Relaxed structures: Ti3AlC

In Ti3AlC, one Ti atom in 24 was replaced by Zr, Nb or Ta. All runs used one cell of 40 atoms, in which the atoms and the lattice relaxed.

Ti3AlC (Pm-3m), relaxed in BEEF-vdW (VASP):
{"group": "Pm-3m", "cell": {"a": 4.177}, "sites": [["Al", "1a", 0, 0, 0], ["C", "1b", 0.5, 0.5, 0.5], ["Ti", "3c", 0, 0.5, 0.5]]}

Ti3AlC (Pm-3m), relaxed in r2SCAN+D3(BJ)-ATM+SOC (our DFT code):
{"group": "Pm-3m", "cell": {"a": 4.153}, "sites": [["Al", "1a", 0, 0, 0], ["C", "1b", 0.5, 0.5, 0.5], ["Ti", "3c", 0, 0.5, 0.5]]}

Zr substituting for Ti in Ti3AlC (Pm-3m), 1 in 24, relaxed in r2SCAN (our DFT code):
{"group": "P4/mmm", "cell": {"a": 8.338, "c": 8.427}, "sites": [["Al", "4j", 0.2526, 0.2526, 0], ["Al", "4k", 0.2514, 0.2514, 0.5], ["C", "2g", 0, 0, 0.2603], ["C", "2h", 0.5, 0.5, 0.2501], ["C", "4i", 0, 0.5, 0.2497], ["Ti", "1b", 0, 0, 0.5], ["Ti", "1c", 0.5, 0.5, 0], ["Ti", "1d", 0.5, 0.5, 0.5], ["Ti", "2e", 0, 0.5, 0.5], ["Ti", "2f", 0, 0.5, 0], ["Ti", "8s", 0, 0.251, 0.2552], ["Ti", "8t", 0.2503, 0.5, 0.2513], ["Zr", "1a", 0, 0, 0]]}

Zr substituting for Ti in Ti3AlC (Pm-3m), 1 in 24, relaxed in PBEsol (our DFT code):
{"group": "P4/mmm", "cell": {"a": 8.286, "c": 8.371}, "sites": [["Al", "4j", 0.2527, 0.2527, 0], ["Al", "4k", 0.2513, 0.2513, 0.5], ["C", "2g", 0, 0, 0.2601], ["C", "2h", 0.5, 0.5, 0.2501], ["C", "4i", 0, 0.5, 0.2497], ["Ti", "1b", 0, 0, 0.5], ["Ti", "1c", 0.5, 0.5, 0], ["Ti", "1d", 0.5, 0.5, 0.5], ["Ti", "2e", 0, 0.5, 0.5], ["Ti", "2f", 0, 0.5, 0], ["Ti", "8s", 0, 0.2509, 0.2549], ["Ti", "8t", 0.2502, 0.5, 0.2514], ["Zr", "1a", 0, 0, 0]]}

Zr substituting for Ti in Ti3AlC (Pm-3m), 1 in 24, relaxed in BEEF-vdW (VASP):
{"group": "P4/mmm", "cell": {"a": 8.36, "c": 8.446}, "sites": [["Al", "4j", 0.2527, 0.2527, 0], ["Al", "4k", 0.2514, 0.2514, 0.5], ["C", "2g", 0, 0, 0.2599], ["C", "2h", 0.5, 0.5, 0.2501], ["C", "4i", 0, 0.5, 0.2496], ["Ti", "1b", 0, 0, 0.5], ["Ti", "1c", 0.5, 0.5, 0], ["Ti", "1d", 0.5, 0.5, 0.5], ["Ti", "2e", 0, 0.5, 0.5], ["Ti", "2f", 0, 0.5, 0], ["Ti", "8s", 0, 0.251, 0.2553], ["Ti", "8t", 0.2502, 0.5, 0.2514], ["Zr", "1a", 0, 0, 0]]}

Zr substituting for Ti in Ti3AlC (Pm-3m), 1 in 24, relaxed in r2SCAN+D3(BJ)-ATM+SOC (our DFT code):
{"group": "P4/mmm", "cell": {"a": 8.311, "c": 8.399}, "sites": [["Al", "4j", 0.2526, 0.2526, 0], ["Al", "4k", 0.2514, 0.2514, 0.5], ["C", "2g", 0, 0, 0.2603], ["C", "2h", 0.5, 0.5, 0.2501], ["C", "4i", 0, 0.5, 0.2496], ["Ti", "1b", 0, 0, 0.5], ["Ti", "1c", 0.5, 0.5, 0], ["Ti", "1d", 0.5, 0.5, 0.5], ["Ti", "2e", 0, 0.5, 0.5], ["Ti", "2f", 0, 0.5, 0], ["Ti", "8s", 0, 0.251, 0.2551], ["Ti", "8t", 0.2503, 0.5, 0.2514], ["Zr", "1a", 0, 0, 0]]}

Zr substituting for Ti in Ti3AlC (Pm-3m), 1 in 24, relaxed in HSE06 (our DFT code):
{"group": "P4/mmm", "cell": {"a": 8.297, "c": 8.384}, "sites": [["Al", "4j", 0.2525, 0.2525, 0], ["Al", "4k", 0.2515, 0.2515, 0.5], ["C", "2g", 0, 0, 0.2605], ["C", "2h", 0.5, 0.5, 0.2502], ["C", "4i", 0, 0.5, 0.2497], ["Ti", "1b", 0, 0, 0.5], ["Ti", "1c", 0.5, 0.5, 0], ["Ti", "1d", 0.5, 0.5, 0.5], ["Ti", "2e", 0, 0.5, 0.5], ["Ti", "2f", 0, 0.5, 0], ["Ti", "8s", 0, 0.251, 0.2555], ["Ti", "8t", 0.2503, 0.5, 0.2512], ["Zr", "1a", 0, 0, 0]]}

Nb substituting for Ti in Ti3AlC (Pm-3m), 1 in 24, relaxed in r2SCAN (our DFT code):
{"group": "P4/mmm", "cell": {"a": 8.328, "c": 8.378}, "sites": [["Al", "4j", 0.2497, 0.2497, 0], ["Al", "4k", 0.2509, 0.2509, 0.5], ["C", "2g", 0, 0, 0.2574], ["C", "2h", 0.5, 0.5, 0.2496], ["C", "4i", 0, 0.5, 0.2504], ["Nb", "1a", 0, 0, 0], ["Ti", "1b", 0, 0, 0.5], ["Ti", "1c", 0.5, 0.5, 0], ["Ti", "1d", 0.5, 0.5, 0.5], ["Ti", "2e", 0, 0.5, 0.5], ["Ti", "2f", 0, 0.5, 0], ["Ti", "8s", 0, 0.2504, 0.2519], ["Ti", "8t", 0.2499, 0.5, 0.2502]]}

Nb substituting for Ti in Ti3AlC (Pm-3m), 1 in 24, relaxed in PBEsol (our DFT code):
{"group": "P4/mmm", "cell": {"a": 8.277, "c": 8.321}, "sites": [["Al", "4j", 0.2499, 0.2499, 0], ["Al", "4k", 0.2507, 0.2507, 0.5], ["C", "2g", 0, 0, 0.2568], ["C", "2h", 0.5, 0.5, 0.2497], ["C", "4i", 0, 0.5, 0.2503], ["Nb", "1a", 0, 0, 0], ["Ti", "1b", 0, 0, 0.5], ["Ti", "1c", 0.5, 0.5, 0], ["Ti", "1d", 0.5, 0.5, 0.5], ["Ti", "2e", 0, 0.5, 0.5], ["Ti", "2f", 0, 0.5, 0], ["Ti", "8s", 0, 0.2504, 0.2518], ["Ti", "8t", 0.2499, 0.5, 0.2502]]}

Nb substituting for Ti in Ti3AlC (Pm-3m), 1 in 24, relaxed in BEEF-vdW (VASP):
{"group": "P4/mmm", "cell": {"a": 8.35, "c": 8.395}, "sites": [["Al", "4j", 0.2499, 0.2499, 0], ["Al", "4k", 0.2509, 0.2509, 0.5], ["C", "2g", 0, 0, 0.2567], ["C", "2h", 0.5, 0.5, 0.2497], ["C", "4i", 0, 0.5, 0.2503], ["Nb", "1a", 0, 0, 0], ["Ti", "1b", 0, 0, 0.5], ["Ti", "1c", 0.5, 0.5, 0], ["Ti", "1d", 0.5, 0.5, 0.5], ["Ti", "2e", 0, 0.5, 0.5], ["Ti", "2f", 0, 0.5, 0], ["Ti", "8s", 0, 0.2504, 0.252], ["Ti", "8t", 0.2499, 0.5, 0.2501]]}

Nb substituting for Ti in Ti3AlC (Pm-3m), 1 in 24, relaxed in r2SCAN+D3(BJ)-ATM+SOC (our DFT code):
{"group": "P4/mmm", "cell": {"a": 8.301, "c": 8.351}, "sites": [["Al", "4j", 0.2498, 0.2498, 0], ["Al", "4k", 0.2509, 0.2509, 0.5], ["C", "2g", 0, 0, 0.2574], ["C", "2h", 0.5, 0.5, 0.2496], ["C", "4i", 0, 0.5, 0.2504], ["Nb", "1a", 0, 0, 0], ["Ti", "1b", 0, 0, 0.5], ["Ti", "1c", 0.5, 0.5, 0], ["Ti", "1d", 0.5, 0.5, 0.5], ["Ti", "2e", 0, 0.5, 0.5], ["Ti", "2f", 0, 0.5, 0], ["Ti", "8s", 0, 0.2505, 0.2519], ["Ti", "8t", 0.2499, 0.5, 0.2502]]}

Nb substituting for Ti in Ti3AlC (Pm-3m), 1 in 24, relaxed in HSE06 (our DFT code):
{"group": "P4/mmm", "cell": {"a": 8.284, "c": 8.339}, "sites": [["Al", "4j", 0.2495, 0.2495, 0], ["Al", "4k", 0.2513, 0.2513, 0.5], ["C", "2g", 0, 0, 0.2576], ["C", "2h", 0.5, 0.5, 0.2496], ["C", "4i", 0, 0.5, 0.2504], ["Nb", "1a", 0, 0, 0], ["Ti", "1b", 0, 0, 0.5], ["Ti", "1c", 0.5, 0.5, 0], ["Ti", "1d", 0.5, 0.5, 0.5], ["Ti", "2e", 0, 0.5, 0.5], ["Ti", "2f", 0, 0.5, 0], ["Ti", "8s", 0, 0.2506, 0.2528], ["Ti", "8t", 0.2498, 0.5, 0.2499]]}

Ta substituting for Ti in Ti3AlC (Pm-3m), 1 in 24, relaxed in r2SCAN (our DFT code):
{"group": "P4/mmm", "cell": {"a": 8.33, "c": 8.365}, "sites": [["Al", "4j", 0.2492, 0.2492, 0], ["Al", "4k", 0.2509, 0.2509, 0.5], ["C", "2g", 0, 0, 0.2558], ["C", "2h", 0.5, 0.5, 0.2497], ["C", "4i", 0, 0.5, 0.2504], ["Ta", "1a", 0, 0, 0], ["Ti", "1b", 0, 0, 0.5], ["Ti", "1c", 0.5, 0.5, 0], ["Ti", "1d", 0.5, 0.5, 0.5], ["Ti", "2e", 0, 0.5, 0.5], ["Ti", "2f", 0, 0.5, 0], ["Ti", "8s", 0, 0.2505, 0.2519], ["Ti", "8t", 0.2499, 0.5, 0.2498]]}

Ta substituting for Ti in Ti3AlC (Pm-3m), 1 in 24, relaxed in PBEsol (our DFT code):
{"group": "P4/mmm", "cell": {"a": 8.279, "c": 8.312}, "sites": [["Al", "4j", 0.2495, 0.2495, 0], ["Al", "4k", 0.2507, 0.2507, 0.5], ["C", "2g", 0, 0, 0.2557], ["C", "2h", 0.5, 0.5, 0.2498], ["C", "4i", 0, 0.5, 0.2503], ["Ta", "1a", 0, 0, 0], ["Ti", "1b", 0, 0, 0.5], ["Ti", "1c", 0.5, 0.5, 0], ["Ti", "1d", 0.5, 0.5, 0.5], ["Ti", "2e", 0, 0.5, 0.5], ["Ti", "2f", 0, 0.5, 0], ["Ti", "8s", 0, 0.2505, 0.2518], ["Ti", "8t", 0.2499, 0.5, 0.2499]]}

Ta substituting for Ti in Ti3AlC (Pm-3m), 1 in 24, relaxed in BEEF-vdW (VASP):
{"group": "P4/mmm", "cell": {"a": 8.352, "c": 8.386}, "sites": [["Al", "4j", 0.2494, 0.2494, 0], ["Al", "4k", 0.2509, 0.2509, 0.5], ["C", "2g", 0, 0, 0.2555], ["C", "2h", 0.5, 0.5, 0.2498], ["C", "4i", 0, 0.5, 0.2503], ["Ta", "1a", 0, 0, 0], ["Ti", "1b", 0, 0, 0.5], ["Ti", "1c", 0.5, 0.5, 0], ["Ti", "1d", 0.5, 0.5, 0.5], ["Ti", "2e", 0, 0.5, 0.5], ["Ti", "2f", 0, 0.5, 0], ["Ti", "8s", 0, 0.2505, 0.2521], ["Ti", "8t", 0.2499, 0.5, 0.2498]]}

Ta substituting for Ti in Ti3AlC (Pm-3m), 1 in 24, relaxed in r2SCAN+D3(BJ)-ATM+SOC (our DFT code):
{"group": "P4/mmm", "cell": {"a": 8.303, "c": 8.338}, "sites": [["Al", "4j", 0.2492, 0.2492, 0], ["Al", "4k", 0.2509, 0.2509, 0.5], ["C", "2g", 0, 0, 0.2558], ["C", "2h", 0.5, 0.5, 0.2497], ["C", "4i", 0, 0.5, 0.2504], ["Ta", "1a", 0, 0, 0], ["Ti", "1b", 0, 0, 0.5], ["Ti", "1c", 0.5, 0.5, 0], ["Ti", "1d", 0.5, 0.5, 0.5], ["Ti", "2e", 0, 0.5, 0.5], ["Ti", "2f", 0, 0.5, 0], ["Ti", "8s", 0, 0.2505, 0.252], ["Ti", "8t", 0.2499, 0.5, 0.2498]]}

Ta substituting for Ti in Ti3AlC (Pm-3m), 1 in 24, relaxed in HSE06 (our DFT code):
{"group": "P4/mmm", "cell": {"a": 8.287, "c": 8.329}, "sites": [["Al", "4j", 0.2492, 0.2492, 0], ["Al", "4k", 0.2512, 0.2512, 0.5], ["C", "2g", 0, 0, 0.2564], ["C", "2h", 0.5, 0.5, 0.2498], ["C", "4i", 0, 0.5, 0.2504], ["Ta", "1a", 0, 0, 0], ["Ti", "1b", 0, 0, 0.5], ["Ti", "1c", 0.5, 0.5, 0], ["Ti", "1d", 0.5, 0.5, 0.5], ["Ti", "2e", 0, 0.5, 0.5], ["Ti", "2f", 0, 0.5, 0], ["Ti", "8s", 0, 0.2507, 0.2528], ["Ti", "8t", 0.2498, 0.5, 0.2496]]}
